Relaxed structures: SnGe

In SnGe, every Sn atom was replaced by Si, Ga, In or Pt. Each began in the structure of SnGe, and the atoms and the lattice relaxed within its symmetry.

GaGe (I-4m2), unstable to distortion according to a learned potential, relaxed in PBEsol (GPAW):
{"group": "I-4m2", "cell": {"a": 5.115, "c": 2.793}, "sites": [["Ga", "2c", 0, 0.5, 0.25], ["Ge", "2a", 0, 0, 0]]}

InGe (I-4m2), unstable to distortion according to a learned potential, relaxed in PBEsol (GPAW):
{"group": "I-4m2", "cell": {"a": 5.433, "c": 2.974}, "sites": [["Ge", "2a", 0, 0, 0], ["In", "2c", 0, 0.5, 0.25]]}

PtGe (I-4m2), unstable to distortion according to a learned potential, relaxed in PBEsol (GPAW):
{"group": "I-4m2", "cell": {"a": 4.915, "c": 2.773}, "sites": [["Ge", "2a", 0, 0, 0], ["Pt", "2c", 0, 0.5, 0.25]]}

GaGe (I-4m2), held on the lattice of SnGe, relaxed in PBEsol (GPAW):
{"group": "I-4m2", "cell": {"a": 5.426, "c": 3.058}, "sites": [["Ga", "2c", 0, 0.5, 0.25], ["Ge", "2a", 0, 0, 0]]}
